Relaxed structures: InF3

Hydrostatic pressure was applied to InF3. The atoms and the lattice relaxed at each pressure.

InF3 (R-3c), relaxed in AM05 (SIESTA):
{"group": "R-3c", "cell": {"a": 5.144, "c": 14.877}, "sites": [["F", "18e", 0, 0.3396, 0.75], ["In", "6b", 0, 0, 0]]}

InF3 (R-3c), at 5 GPa, relaxed in r2SCAN (VASP):
{"group": "R-3c", "cell": {"a": 4.931, "c": 14.746}, "sites": [["F", "18e", 0, 0.326, 0.25], ["In", "6b", 0, 0, 0]]}

InF3 (R-3c), at 5 GPa, relaxed in AM05 (SIESTA):
{"group": "R-3c", "cell": {"a": 4.966, "c": 14.675}, "sites": [["F", "18e", 0, 0.3201, 0.25], ["In", "6b", 0, 0, 0]]}

InF3 (R-3c), at 10 GPa, relaxed in r2SCAN (VASP) (doubtful):
{"group": "R-3c", "cell": {"a": 4.828, "c": 14.543}, "sites": [["F", "18e", 0, 0.3146, 0.25], ["In", "6b", 0, 0, 0]]}

InF3 (R-3c), at 10 GPa, relaxed in AM05 (SIESTA):
{"group": "R-3c", "cell": {"a": 4.865, "c": 14.404}, "sites": [["F", "18e", 0, 0.3086, 0.75], ["In", "6b", 0, 0, 0]]}

InF3 (R-3c), at 15 GPa, relaxed in r2SCAN (VASP):
{"group": "R-3c", "cell": {"a": 4.772, "c": 14.273}, "sites": [["F", "18e", 0, 0.3072, 0.75], ["In", "6b", 0, 0, 0]]}

InF3 (R-3c), at 15 GPa, relaxed in AM05 (SIESTA):
{"group": "R-3c", "cell": {"a": 4.82, "c": 14.028}, "sites": [["F", "18e", 0, 0.3008, 0.25], ["In", "6b", 0, 0, 0]]}
